Relaxed structures: Ba2PtAuAl4

The outermost plane of Al on both faces of a (010) film of Ba2PtAuAl4 was replaced by Ga, In or Sn. The film has 32 atoms in its cell. They relaxed, at the in-plane lattice that an earlier step gave it.

A (010) film of Ba2PtAuAl4, about 8 Å thick (on the ordered crystal's own axes), relaxed in PBEsol:
32
Lattice="12.3115 0 0 0 7.3427 0 0 0 19.3981" pbc="T T F"
Al 3.204 1.306 6.436
Al 3.204 6.037 6.436
Ba 6.359 0 6.47
Al 10.176 2.32 6.457
Ba 7.118 3.671 6.532
Al 10.176 5.023 6.457
Au 3.979 3.671 6.612
Pt 9.368 0 6.739
Ba 12.188 0 8.359
Ba 1.192 3.671 8.422
Pt 3.226 0 8.609
Al 4.631 2.154 8.685
Au 10.147 3.671 8.709
Al 4.631 5.188 8.685
Al 8.804 1.394 8.762
Al 8.804 5.948 8.762
Al 2.648 1.394 10.636
Al 2.648 5.948 10.636
Al 10.787 2.154 10.713
Au 3.991 3.671 10.689
Al 10.787 5.188 10.713
Pt 9.382 0 10.789
Ba 6.032 0 11.039
Ba 7.348 3.671 10.976
Pt 3.212 0 12.659
Au 10.135 3.671 12.786
Ba 0.204 0 12.928
Al 4.02 2.32 12.941
Ba 0.962 3.671 12.866
Al 4.02 5.023 12.941
Al 9.36 1.306 12.962
Al 9.36 6.037 12.962

A (010) film of Ba2PtAuAl4, about 8 Å thick (on the ordered crystal's own axes), relaxed in r2SCAN:
32
Lattice="12.3115 0 0 0 7.3427 0 0 0 19.3981" pbc="T T F"
Ba 6.387 0 6.418
Al 3.214 1.291 6.391
Al 10.163 2.335 6.408
Al 10.163 5.007 6.408
Al 3.214 6.052 6.391
Ba 7.078 3.671 6.466
Au 3.922 3.671 6.557
Pt 9.415 0 6.689
Ba 12.221 0 8.364
Ba 1.175 3.671 8.448
Pt 3.207 0 8.595
Al 8.88 1.378 8.73
Al 4.563 2.172 8.656
Au 10.162 3.671 8.684
Al 4.563 5.171 8.656
Al 8.88 5.965 8.73
Al 2.724 1.378 10.668
Al 10.719 2.172 10.742
Au 4.006 3.671 10.714
Al 10.719 5.171 10.742
Al 2.724 5.965 10.668
Pt 9.363 0 10.803
Ba 6.066 0 11.034
Ba 7.33 3.671 10.95
Pt 3.259 0 12.709
Au 10.078 3.671 12.841
Ba 0.922 3.671 12.932
Ba 0.231 0 12.98
Al 9.37 1.291 13.007
Al 4.007 2.335 12.99
Al 4.007 5.007 12.99
Al 9.37 6.052 13.007

A (010) film of Ba2PtAuAl4, about 8 Å thick (on the ordered crystal's own axes), with Ga for the outermost Al, relaxed in PBEsol:
32
Lattice="12.3115 0 0 0 7.3427 0 0 0 19.5213" pbc="T T F"
Ba 6.278 0 6.494
Ga 3.144 1.299 6.472
Ga 10.243 2.323 6.528
Ga 10.243 5.02 6.528
Ga 3.144 6.043 6.472
Ba 7.229 3.671 6.624
Au 4.071 3.671 6.686
Pt 9.298 0 6.835
Ba 1.18 3.671 8.346
Ba 12.172 0 8.354
Pt 3.254 0 8.704
Al 4.664 2.136 8.738
Al 4.664 5.207 8.738
Al 8.763 1.402 8.845
Al 8.763 5.941 8.845
Au 10.095 3.671 8.86
Al 2.607 1.402 10.676
Au 3.939 3.671 10.662
Al 2.607 5.941 10.676
Pt 9.41 0 10.817
Al 10.82 2.136 10.783
Al 10.82 5.207 10.783
Ba 6.017 0 11.167
Ba 7.335 3.671 11.175
Pt 3.143 0 12.686
Au 10.227 3.671 12.836
Ba 1.073 3.671 12.898
Ba 0.123 0 13.027
Ga 9.3 1.299 13.049
Ga 4.087 2.323 12.993
Ga 4.087 5.02 12.993
Ga 9.3 6.043 13.049

A (010) film of Ba2PtAuAl4, about 8 Å thick (on the ordered crystal's own axes), with Ga for the outermost Al, relaxed in r2SCAN:
32
Lattice="12.3115 0 0 0 7.3427 0 0 0 19.5213" pbc="T T F"
Ba 6.299 0 6.432
Ga 3.164 1.274 6.413
Ga 3.164 6.069 6.413
Ga 10.225 2.345 6.48
Ga 10.225 4.998 6.48
Au 4.019 3.671 6.618
Ba 7.193 3.671 6.579
Pt 9.346 0 6.78
Ba 1.169 3.671 8.345
Ba 12.209 0 8.353
Pt 3.222 0 8.691
Al 4.589 2.147 8.706
Al 4.589 5.196 8.706
Al 8.838 1.383 8.811
Au 10.119 3.671 8.844
Al 8.838 5.96 8.811
Al 2.683 1.383 10.71
Au 3.963 3.671 10.678
Al 2.683 5.96 10.71
Pt 9.378 0 10.83
Al 10.744 2.147 10.815
Al 10.744 5.196 10.815
Ba 6.053 0 11.168
Ba 7.325 3.671 11.176
Pt 3.19 0 12.742
Ba 1.037 3.671 12.942
Au 10.175 3.671 12.904
Ga 4.069 2.345 13.042
Ga 4.069 4.998 13.042
Ba 0.144 0 13.09
Ga 9.319 1.274 13.108
Ga 9.319 6.069 13.108

A (010) film of Ba2PtAuAl4, about 8 Å thick (on the ordered crystal's own axes), with In for the outermost Al, relaxed in PBEsol:
32
Lattice="12.3115 0 0 0 7.3427 0 0 0 19.5213" pbc="T T F"
In 10.729 2.208 6.207
In 10.729 5.135 6.207
In 2.586 1.462 6.304
In 2.586 5.881 6.304
Ba 6.122 0 6.572
Ba 7.48 3.671 6.612
Au 4.197 3.671 6.667
Pt 9.271 0 6.817
Ba 12.213 0 8.512
Ba 1.077 3.671 8.592
Pt 3.314 0 8.716
Al 4.585 2.173 8.693
Al 4.585 5.17 8.693
Al 8.838 1.389 8.809
Au 10.055 3.671 8.839
Al 8.838 5.954 8.809
Al 2.682 1.389 10.712
Au 3.899 3.671 10.682
Al 2.682 5.954 10.712
Pt 9.469 0 10.806
Al 10.741 2.173 10.828
Al 10.741 5.17 10.828
Ba 7.233 3.671 10.929
Ba 6.057 0 11.01
Pt 3.116 0 12.704
Ba 12.277 0 12.949
Ba 1.324 3.671 12.91
Au 10.353 3.671 12.854
In 8.742 1.462 13.218
In 8.742 5.881 13.218
In 4.574 2.208 13.314
In 4.574 5.135 13.314

A (010) film of Ba2PtAuAl4, about 8 Å thick (on the ordered crystal's own axes), with In for the outermost Al, relaxed in r2SCAN:
32
Lattice="12.3115 0 0 0 7.3427 0 0 0 19.5213" pbc="T T F"
In 10.812 2.19 6.091
In 10.812 5.152 6.091
In 2.588 1.463 6.216
In 2.588 5.88 6.216
Ba 7.566 3.671 6.409
Ba 6.034 0 6.47
Au 4.226 3.671 6.609
Pt 9.298 0 6.693
Ba 12.27 0 8.534
Ba 1.031 3.671 8.645
Al 8.903 1.374 8.696
Al 4.447 2.184 8.666
Al 4.447 5.159 8.666
Al 8.903 5.969 8.696
Pt 3.231 0 8.779
Au 10.049 3.671 8.807
Pt 9.387 0 10.743
Au 3.893 3.671 10.714
Al 2.747 1.374 10.825
Al 2.747 5.969 10.825
Al 10.603 2.184 10.855
Ba 7.187 3.671 10.876
Al 10.603 5.159 10.855
Ba 6.114 0 10.987
Pt 3.142 0 12.829
Au 10.382 3.671 12.913
Ba 12.19 0 13.052
Ba 1.41 3.671 13.113
In 8.744 1.463 13.305
In 8.744 5.88 13.305
In 4.657 2.19 13.43
In 4.657 5.152 13.43

A (010) film of Ba2PtAuAl4, about 8 Å thick (on the ordered crystal's own axes), with Sn for the outermost Al, relaxed in PBEsol:
32
Lattice="12.3115 0 0 0 7.3427 0 0 0 19.5213" pbc="T T F"
Sn 2.684 1.419 6.305
Sn 10.675 2.217 6.337
Sn 10.675 5.126 6.337
Sn 2.684 5.924 6.305
Ba 6.058 0 6.543
Au 4.234 3.671 6.635
Ba 7.449 3.671 6.649
Pt 9.179 0 6.748
Ba 12.277 0 8.505
Ba 1.098 3.671 8.483
Pt 3.292 0 8.727
Al 4.559 2.169 8.713
Al 4.559 5.173 8.713
Al 8.853 1.372 8.788
Au 10.077 3.671 8.83
Al 8.853 5.971 8.788
Al 2.698 1.372 10.733
Au 3.921 3.671 10.691
Al 2.698 5.971 10.733
Pt 9.448 0 10.794
Al 10.715 2.169 10.808
Al 10.715 5.173 10.808
Ba 6.121 0 11.017
Ba 7.254 3.671 11.038
Pt 3.023 0 12.774
Ba 1.293 3.671 12.873
Au 10.39 3.671 12.887
Ba 12.214 0 12.979
Sn 8.84 1.419 13.216
Sn 4.519 2.217 13.184
Sn 4.519 5.126 13.184
Sn 8.84 5.924 13.216

A (010) film of Ba2PtAuAl4, about 8 Å thick (on the ordered crystal's own axes), with Sn for the outermost Al, relaxed in r2SCAN:
32
Lattice="12.3115 0 0 0 7.3427 0 0 0 19.5213" pbc="T T F"
Sn 2.699 1.414 6.253
Sn 10.664 2.219 6.287
Sn 10.664 5.123 6.287
Sn 2.699 5.929 6.253
Ba 6.063 0 6.479
Au 4.23 3.671 6.613
Ba 7.439 3.671 6.594
Pt 9.181 0 6.729
Ba 12.3 0 8.475
Ba 1.081 3.671 8.451
Pt 3.288 0 8.722
Al 4.537 2.171 8.703
Al 4.537 5.172 8.703
Al 8.876 1.366 8.777
Au 10.073 3.671 8.824
Al 8.876 5.976 8.777
Al 2.72 1.366 10.745
Au 3.917 3.671 10.697
Al 2.72 5.976 10.745
Pt 9.443 0 10.799
Al 10.693 2.171 10.818
Al 10.693 5.172 10.818
Ba 6.144 0 11.046
Ba 7.237 3.671 11.07
Pt 3.025 0 12.792
Ba 1.283 3.671 12.927
Au 10.386 3.671 12.909
Ba 12.219 0 13.042
Sn 4.508 2.219 13.235
Sn 4.508 5.123 13.235
Sn 8.854 1.414 13.268
Sn 8.854 5.929 13.268
